Relaxed structures: CaLaSe2

In CaLaSe2, one Se atom in 16 was replaced by P, S or Br. All runs used one cell of 32 atoms, in which the atoms and the lattice relaxed.

CaLaSe2 (I41/amd), relaxed in PBEsol:
{"group": "I4_1/amd", "origin": 2, "cell": {"a": 5.953, "c": 11.877}, "sites": [["Ca", "4a", 0, 0.25, 0.875], ["La", "4b", 0, 0.25, 0.375], ["Se", "8e", 0, 0.25, 0.1197]]}

P substituting for Se in CaLaSe2 (I41/amd), 1 in 16, relaxed in r2SCAN:
32
Lattice="-6.0268 -6.0365 0 -6.0268 6.0365 0 0 -6.0365 -12.0321" pbc="T T T"
Se -9.045 -6.037 -11.971
Se -3.009 -6.037 -11.971
Se -9.04 -3.018 -9.098
Se -3.013 -3.018 -9.098
La -6.027 -9.056 -9.012
Ca -9.038 -6.037 -9.023
Se -6.027 -6.037 -8.972
Ca -3.016 -6.037 -9.023
La -6.027 -3.017 -9.012
Se -6.027 0 -8.941
Se -9.034 -6.037 -6.093
Se -3.02 -6.037 -6.093
Ca -6.027 -6.037 -6.001
La -9.04 -3.018 -6.024
Se -6.027 -3.033 -5.959
La -3.013 -3.018 -6.024
Se -6.027 3.033 -5.959
Ca -6.027 0 -5.911
Se -6.027 -6.037 -3.058
Ca -6.027 -2.941 -3.014
La -8.944 0 -3.023
P -6.027 0 -3.028
La -3.109 0 -3.023
Ca -6.027 2.941 -3.014
Se -9.04 -3.018 -2.948
Se -3.013 -3.018 -2.948
Se -6.027 -3.027 -0.054
La -6.027 0 -0.086
Se -6.027 3.027 -0.054
Ca -9.04 -3.018 -0.007
Ca -3.013 -3.018 -0.007
La 0 0 -0.002

P substituting for Se in CaLaSe2 (I41/amd), 1 in 16, relaxed in PBEsol:
32
Lattice="-5.9499 -5.9565 0 -5.9499 5.9565 0 0 -5.9565 -11.8706" pbc="T T T"
Se -8.929 -5.957 -11.817
Se -2.971 -5.957 -11.817
Se -8.925 -2.978 -8.97
Se -2.975 -2.978 -8.97
La -5.95 -8.935 -8.893
Ca -8.923 -5.957 -8.903
Se -5.95 -5.957 -8.857
Ca -2.977 -5.957 -8.903
La -5.95 -2.978 -8.893
Se -5.95 0 -8.823
Se -8.919 -5.957 -6.006
Se -2.981 -5.957 -6.006
Ca -5.95 -5.957 -5.922
La -8.925 -2.978 -5.941
Se -5.95 -2.991 -5.883
La -2.975 -2.978 -5.941
Se -5.95 2.991 -5.883
Ca -5.95 0 -5.837
Se -5.95 -5.957 -3.011
Ca -5.95 -2.905 -2.973
La -8.841 0 -2.983
P -5.95 0 -2.982
La -3.059 0 -2.983
Ca -5.95 2.905 -2.973
Se -8.925 -2.978 -2.914
Se -2.975 -2.978 -2.914
La -5.95 0 -0.075
Ca -8.925 -2.978 -0.007
Se -5.95 -2.986 -0.05
Ca -2.975 -2.978 -0.007
La 0 0 0.001
Se -5.95 2.986 -0.05

S substituting for Se in CaLaSe2 (I41/amd), 1 in 16, relaxed in r2SCAN:
32
Lattice="-6.0116 -6.0244 0 -6.0116 6.0244 0 0 -6.0244 -12.0102" pbc="T T T"
Se -9.018 -6.024 -11.945
Se -3.005 -6.024 -11.945
Se -9.017 -3.012 -9.08
Se -3.006 -3.012 -9.08
La -6.012 -9.037 -9.005
Ca -9.015 -6.024 -9.009
Se -6.012 -6.024 -8.957
Ca -3.008 -6.024 -9.009
La -6.012 -3.012 -9.005
Se -6.012 0 -8.919
Se -9.02 -6.024 -6.074
Se -3.003 -6.024 -6.074
Ca -6.012 -6.024 -6
La -9.017 -3.012 -6.006
La -3.006 -3.012 -6.006
Se -6.012 -3.009 -5.931
Ca -6.012 0 -5.93
Se -6.012 3.009 -5.931
Se -6.012 -6.024 -3.068
S -6.012 0 -3.065
Ca -6.012 -2.966 -3.005
La -8.959 0 -3.003
La -3.065 0 -3.003
Ca -6.012 2.966 -3.005
Se -9.017 -3.012 -2.933
Se -3.006 -3.012 -2.933
Se -6.012 -3.013 -0.075
La -6.012 0 -0.063
Se -6.012 3.013 -0.075
La -6.012 -6.024 -0.003
Ca -3.006 -3.012 -0.002
Ca -3.006 3.012 -0.002

S substituting for Se in CaLaSe2 (I41/amd), 1 in 16, relaxed in PBEsol:
32
Lattice="-5.9336 -5.9456 0 -5.9336 5.9456 0 0 -5.9456 -11.8496" pbc="T T T"
Se -8.901 -5.946 -11.79
Se -2.967 -5.946 -11.79
Se -8.9 -2.973 -8.953
Se -2.967 -2.973 -8.953
La -5.934 -8.919 -8.886
Ca -8.899 -5.946 -8.889
Ca -2.968 -5.946 -8.889
La -5.934 -2.973 -8.886
Se -5.934 -5.946 -8.846
Se -5.934 0 -8.802
Se -8.903 -5.946 -5.988
Se -2.964 -5.946 -5.988
Ca -5.934 -5.946 -5.922
La -8.9 -2.973 -5.926
Se -5.934 -2.97 -5.858
La -2.967 -2.973 -5.926
Se -5.934 2.97 -5.858
Ca -5.934 0 -5.848
Se -5.934 -5.946 -3.021
Ca -5.934 -2.925 -2.964
La -8.843 0 -2.964
S -5.934 0 -3.016
La -3.025 0 -2.964
Ca -5.934 2.925 -2.964
Se -8.9 -2.973 -2.9
Se -2.967 -2.973 -2.9
Se -5.934 -2.974 -0.068
La -5.934 0 -0.062
Se -5.934 2.974 -0.068
Ca -8.9 -2.973 -0.002
Ca -2.967 -2.973 -0.002
La 0 0 -0.001

Br substituting for Se in CaLaSe2 (I41/amd), 1 in 16, relaxed in r2SCAN:
32
Lattice="-6.0348 -6.0331 0 -6.0348 6.0331 0 0 -6.0331 -12.0418" pbc="T T T"
Se -9.048 -6.033 -11.962
La -6.035 -6.033 -11.965
Se -3.021 -6.033 -11.962
Ca -9.052 -3.017 -12.038
Ca -3.017 -3.017 -12.038
Se -9.052 -3.017 -9.097
Se -3.017 -3.017 -9.097
La -6.035 -9.046 -9.039
Ca -9.054 -6.033 -9.031
Ca -3.016 -6.033 -9.031
La -6.035 -3.02 -9.039
Se -6.035 0 -8.998
Se -6.035 -6.033 -8.941
Se -9.066 -6.033 -6.082
Se -3.003 -6.033 -6.082
Ca -6.035 0 -6.148
Ca -6.035 -6.033 -6.028
La -9.052 -3.017 -6.01
La -3.017 -3.017 -6.01
Se -6.035 -2.993 -5.931
Se -6.035 2.993 -5.931
Se -6.035 -6.033 -3.099
Br -6.035 0 -3.128
Ca -6.035 -3.119 -2.998
La -9.131 0 -2.995
La -2.939 0 -2.995
Ca -6.035 3.119 -2.998
Se -9.052 -3.017 -2.931
Se -3.017 -3.017 -2.931
Se -6.035 -3.007 -0.08
Se -6.035 3.007 -0.08
La -6.035 -6.033 -0.018

Br substituting for Se in CaLaSe2 (I41/amd), 1 in 16, relaxed in PBEsol:
32
Lattice="-5.9536 -5.9538 0 -5.9536 5.9538 0 0 -5.9538 -11.8785" pbc="T T T"
Ca -8.93 -2.977 -11.874
Ca -2.977 -2.977 -11.874
Se -8.928 -5.954 -11.806
La -5.954 -5.954 -11.817
Se -2.98 -5.954 -11.806
Se -8.93 -2.977 -8.968
Se -2.977 -2.977 -8.968
La -5.954 -8.929 -8.915
Ca -8.931 -5.954 -8.908
Ca -2.976 -5.954 -8.908
La -5.954 -2.979 -8.915
Se -5.954 0 -8.879
Se -5.954 -5.954 -8.832
Ca -5.954 0 -6.054
Se -8.942 -5.954 -5.994
Se -2.966 -5.954 -5.994
Ca -5.954 -5.954 -5.948
La -8.93 -2.977 -5.93
Se -5.954 -2.956 -5.858
La -2.977 -2.977 -5.93
Se -5.954 2.956 -5.858
Se -5.954 -5.954 -3.051
Br -5.954 0 -3.077
Ca -5.954 -3.069 -2.958
La -8.997 0 -2.954
La -2.91 0 -2.954
Ca -5.954 3.069 -2.958
Se -8.93 -2.977 -2.897
Se -2.977 -2.977 -2.897
Se -5.954 -2.969 -0.071
Se -5.954 2.969 -0.071
La -5.954 -5.954 -0.015
